LaAl2Zn2 (P-3m1)

LaAl2Zn2 was built from LaAl2Ge2 (P-3m1) by replacing Ge by Zn.

Method
VASP relaxed the cell in PBE, with PBE PAW potentials (Al, Zn, La), a 500 eV cutoff, Gaussian smearing of 0.1 eV. A copy was also relaxed with the machine-learned potential SevenNet-l3i5.

Computing times, on virtual CPUs of a shared server
Method | k-points | One run
PBE (VASP) | 9×9×5 | 96 s on 1 CPU
SevenNet-l3i5 | n/a | under 1 s on 1 CPU
One run is the wall time to compute the 5-atom cell from scratch, at fixed geometry with those k-points, plus any analysis of its bands, orbitals and charges, which differs between methods.

A machine-learned potential finds that this structure, once disturbed, distorts and gains at least 154 meV per atom. The plasma energy is the unscreened one, from the bands' slopes on the Fermi surface, which was sampled on a fine grid of its own, and not on the k-mesh. It is not the plasmon's energy, which is shifted by transitions between bands. Among metals that have been measured, Drude fits to optical data mostly come within 10% of such values for simple and noble metals. They are up to about 40% lower for transition metals and their compounds, and lower still for strongly correlated ones. The mean over directions is a root mean square. The product ρλ of resistivity and mean free path follows from the Fermi surface alone, which was sampled on a fine grid of its own, and not on the k-mesh. It assumes one mean free path λ for all electrons, and gives neither ρ nor λ by itself. The smaller it is, the less resistivity a thin film's or wire's surfaces add. As a guide to real films it is rough: among metals that have been measured, fits to resistivity against thickness match it for some, and are larger for most, at times tenfold. The mean over directions is a harmonic one.

Properties
Formation energy (eV/atom): PBE gives −0.131, SevenNet-l3i5 gives −0.184
Volume per atom (Å³): PBE gives 22.88, SevenNet-l3i5 gives 22.53
Drude plasma energy (mean over directions), in eV: PBE gives 4.40
Resistivity times mean free path, ρλ (mean over directions), in 10⁻¹⁶ Ω m²: PBE gives 12.6

It has no band gap in PBE, and the states at the Fermi level are mainly La d and Zn p.

Stability
At 0 K, SevenNet-l3i5 finds almost no stiffness against one strain.

Structure
The crystal is trigonal (P-3m1). Its primitive cell in POSCAR format:
LaAl2Zn2
1.0
4.3325 0 0
-2.1663 3.7521 0
0 0 7.0389
Al Zn La
2 2 1
Direct
0.6667 0.3333 0.3647
0.3333 0.6667 0.6353
0.6667 0.3333 0.7287
0.3333 0.6667 0.2713
0 0 0